Relaxed structures: Sr2TiNbO6

Biaxial strain was applied to Sr2TiNbO6 in the (110) plane. Positive strain is tensile. The atoms and the rest of the lattice relaxed, so that the only stress is the imposed one.

Sr2TiNbO6 (P4/mmm), -0.8% biaxial strain in the (110) plane, relaxed in PBEsol (VASP):
{"group": "Cmmm", "cell": {"a": 5.56, "b": 5.639, "c": 7.853}, "sites": [["Nb", "2c", 0, 0.5, 0.5], ["O", "4e", 0.25, 0.25, 0], ["O", "4f", 0.25, 0.25, 0.5], ["O", "4l", 0, 0.5, 0.2481], ["Sr", "4k", 0, 0, 0.235], ["Ti", "2b", 0, 0.5, 0]]}

Sr2TiNbO6 (P4/mmm), -1.6% biaxial strain in the (110) plane, relaxed in PBEsol (VASP):
{"group": "Cmmm", "cell": {"a": 5.515, "b": 5.674, "c": 7.789}, "sites": [["Nb", "2c", 0, 0.5, 0.5], ["O", "4e", 0.25, 0.25, 0], ["O", "4f", 0.25, 0.25, 0.5], ["O", "4l", 0, 0.5, 0.2478], ["Sr", "4k", 0, 0, 0.2353], ["Ti", "2b", 0, 0.5, 0]]}

Sr2TiNbO6 (P4/mmm), -2.4% biaxial strain in the (110) plane, relaxed in PBEsol (VASP):
{"group": "Cmmm", "cell": {"a": 5.47, "b": 5.709, "c": 7.726}, "sites": [["Nb", "2c", 0, 0.5, 0.5], ["O", "4e", 0.25, 0.25, 0], ["O", "4f", 0.25, 0.25, 0.5], ["O", "4l", 0, 0.5, 0.2476], ["Sr", "4k", 0, 0, 0.2356], ["Ti", "2b", 0, 0.5, 0]]}

Sr2TiNbO6 (P4/mmm), -2.4% biaxial strain in the (110) plane, other dimensions held, relaxed in PBEsol (VASP):
{"group": "Cmmm", "cell": {"a": 5.47, "b": 5.605, "c": 7.726}, "sites": [["Nb", "2c", 0, 0.5, 0.5], ["O", "4e", 0.25, 0.25, 0], ["O", "4f", 0.25, 0.25, 0.5], ["O", "4l", 0, 0.5, 0.2475], ["Sr", "4k", 0, 0, 0.2359], ["Ti", "2b", 0, 0.5, 0]]}
